Crystal record: Hf3Cu4SiGe (P-6)

Hf3Cu4SiGe was derived from Hf3Cu4Si2 (P-62m) by replacing 50% of the Si by Ge in an ordered pattern.

r2SCAN: meta-GGA DFT (VASP), gave the structure
HSE06: hybrid DFT (VASP), at the r2SCAN geometry
PET-MAD-S 1.6: machine-learned potential, relaxed for itself
r2SCAN-L: meta-GGA DFT (VASP), relaxed for itself

Computing times, on virtual CPUs of a shared Intel Xeon server
Method | k-points | One run
r2SCAN (VASP) | 6×6×8 | not given
r2SCAN (GPAW) | 6×6×8 | 1.7 min on 8 CPUs
rSCAN (VASP) | 6×6×8 | not given
r2SCAN-L (VASP) | 6×6×8 | not given
HSE06 (VASP) | 6×6×8 | not given
HSE03 (VASP) | 6×6×8 | not given
PET-MAD-S 1.6 | n/a | under 1 s on 1 CPU
One run is the wall time to compute the 9-atom cell from scratch, at fixed geometry with those k-points, plus any analysis of its bands, orbitals and charges, which differs between methods. HSE06 (VASP) takes its exact exchange from every second k-point along each axis. HSE03 (VASP) takes its exact exchange from every second k-point along each axis.

HSE06 tends to make a metal's bands too wide and its moments too large, so a GGA is often nearer to measurement. r2SCAN-L is an orbital-free form of r2SCAN, which takes the density's Laplacian in place of the kinetic energy density. The density of states is a broadened average over interpolated bands, and can be 20% or more from the value at the Fermi level itself. The k-mesh alone can make changes of about 3% in the density of states, so its trend here is hardly resolved.

The crystal is hexagonal (P-6). Its primitive cell in extended XYZ format, in Å:
9
Lattice="6.2939 0 0 -3.147 5.4507 0 0 0 3.9682" pbc="T T T"
Ge 0 3.634 1.984
Si 3.147 1.817 1.984
Cu 0 0 0
Cu 4.764 0.047 1.984
Cu 0.806 1.301 1.984
Cu 3.871 4.102 1.984
Hf 2.596 0.019 0
Hf 1.866 3.193 0
Hf 4.979 2.238 0

At 0 K, PET-MAD-S 1.6 finds no imaginary vibration in a supercell of 72 atoms.

Method | Formation energy (eV/atom) | Volume per atom (Å³) | Bulk modulus (GPa) | Density of states within 0.4 eV of E_F (states/eV per atom)
r2SCAN | −0.500 | 15.13 | n/a | 0.31
HSE06 | n/a | n/a | n/a | 0.24
PET-MAD-S 1.6 | −0.499 | 15.13 | 143 | n/a
r2SCAN-L | −0.442 | 15.26 | n/a | 0.34

It has no band gap in r2SCAN, and the states at the Fermi level are mainly Hf d and Cu d. It has none in HSE06 or HSE03 either.